Relaxed structures: BaAg2IrF8

Biaxial strain was applied to BaAg2IrF8 in the (100) plane. Positive strain is tensile. Indices refer to the conventional cell of the ordered crystal (P2/m). The atoms and the rest of the lattice relaxed, so that the only stress is the imposed one.

BaAg2IrF8 (P2/m), spin-polarized, relaxed in PBEsol (Quantum ESPRESSO):
{"group": "P2/m", "cell": {"a": 4.435, "b": 7.632, "c": 5.488, "beta": 97.3}, "sites": [["Ag", "2i", 0, 0.2539, 0], ["Ba", "1g", 0.5, 0, 0.5], ["F", "2m", 0.0312, 0, 0.7598], ["F", "2n", 0.1211, 0.5, 0.2787], ["F", "4o", 0.4035, 0.3082, 0.7172], ["Ir", "1h", 0.5, 0.5, 0.5]]}

BaAg2IrF8 (P2/m), +1.5% biaxial strain in the (100) plane, spin-polarized, relaxed in r2SCAN (VASP):
{"group": "P2/m", "cell": {"a": 4.352, "b": 7.805, "c": 5.569, "beta": 98.15}, "sites": [["Ag", "2i", 0, 0.2535, 0], ["Ba", "1g", 0.5, 0, 0.5], ["F", "2m", 0.0407, 0, 0.7646], ["F", "2n", 0.1108, 0.5, 0.2795], ["F", "4o", 0.4081, 0.3082, 0.7141], ["Ir", "1h", 0.5, 0.5, 0.5]]}

BaAg2IrF8 (P2/m), +1.5% biaxial strain in the (100) plane, spin-polarized, relaxed in PBEsol (Quantum ESPRESSO):
{"group": "P2/m", "cell": {"a": 4.371, "b": 7.746, "c": 5.571, "beta": 97.73}, "sites": [["Ag", "2i", 0, 0.2534, 0], ["Ba", "1g", 0.5, 0, 0.5], ["F", "2m", 0.0354, 0, 0.7631], ["F", "2n", 0.1184, 0.5, 0.2767], ["F", "4o", 0.4029, 0.3088, 0.7108], ["Ir", "1h", 0.5, 0.5, 0.5]]}

BaAg2IrF8 (P2/m), +3% biaxial strain in the (100) plane, spin-polarized, relaxed in r2SCAN (VASP):
{"group": "P2/m", "cell": {"a": 4.302, "b": 7.92, "c": 5.649, "beta": 98.84}, "sites": [["Ag", "2i", 0, 0.2522, 0], ["Ba", "1g", 0.5, 0, 0.5], ["F", "2m", 0.0464, 0, 0.7673], ["F", "2n", 0.1094, 0.5, 0.276], ["F", "4o", 0.4061, 0.3092, 0.707], ["Ir", "1h", 0.5, 0.5, 0.5]]}

BaAg2IrF8 (P2/m), +3% biaxial strain in the (100) plane, spin-polarized, relaxed in PBEsol (Quantum ESPRESSO):
{"group": "P2/m", "cell": {"a": 4.312, "b": 7.86, "c": 5.65, "beta": 98.75}, "sites": [["Ag", "2i", 0, 0.2526, 0], ["Ba", "1g", 0.5, 0, 0.5], ["F", "2m", 0.0432, 0, 0.7668], ["F", "2n", 0.113, 0.5, 0.2743], ["F", "4o", 0.4051, 0.3096, 0.7051], ["Ir", "1h", 0.5, 0.5, 0.5]]}

BaAg2IrF8 (P2/m), +4.5% biaxial strain in the (100) plane, spin-polarized, relaxed in r2SCAN (VASP):
{"group": "P2/m", "cell": {"a": 4.263, "b": 8.036, "c": 5.725, "beta": 98.77}, "sites": [["Ag", "2i", 0, 0.2507, 0], ["Ba", "1g", 0.5, 0, 0.5], ["F", "2m", 0.0472, 0, 0.7683], ["F", "2n", 0.1158, 0.5, 0.27], ["F", "4o", 0.395, 0.3103, 0.6981], ["Ir", "1h", 0.5, 0.5, 0.5]]}

BaAg2IrF8 (P2/m), +4.5% biaxial strain in the (100) plane, spin-polarized, relaxed in PBEsol (Quantum ESPRESSO):
{"group": "P2/m", "cell": {"a": 4.258, "b": 7.975, "c": 5.731, "beta": 100.85}, "sites": [["Ag", "2i", 0, 0.2515, 0], ["Ba", "1g", 0.5, 0, 0.5], ["F", "2m", 0.0573, 0, 0.7717], ["F", "2n", 0.1007, 0.5, 0.2728], ["F", "4o", 0.4152, 0.3106, 0.7015], ["Ir", "1h", 0.5, 0.5, 0.5]]}

BaAg2IrF8 (P2/m), +4.5% biaxial strain in the (100) plane, other dimensions held, spin-polarized, relaxed in r2SCAN (VASP):
{"group": "P2/m", "cell": {"a": 4.413, "b": 8.036, "c": 5.734, "beta": 98.01}, "sites": [["Ag", "2i", 0, 0.2517, 0], ["Ba", "1g", 0.5, 0, 0.5], ["F", "2m", 0.0338, 0, 0.7639], ["F", "2n", 0.1302, 0.5, 0.2709], ["F", "4o", 0.3874, 0.3111, 0.6955], ["Ir", "1h", 0.5, 0.5, 0.5]]}

BaAg2IrF8 (P2/m), +4.5% biaxial strain in the (100) plane, other dimensions held, spin-polarized, relaxed in PBEsol (Quantum ESPRESSO):
{"group": "P2/m", "cell": {"a": 4.439, "b": 7.975, "c": 5.735, "beta": 97.58}, "sites": [["Ag", "2i", 0, 0.2502, 0], ["Ba", "1g", 0.5, 0, 0.5], ["F", "2m", 0.0275, 0, 0.7624], ["F", "2n", 0.1414, 0.5, 0.2662], ["F", "4o", 0.3797, 0.3113, 0.6906], ["Ir", "1h", 0.5, 0.5, 0.5]]}
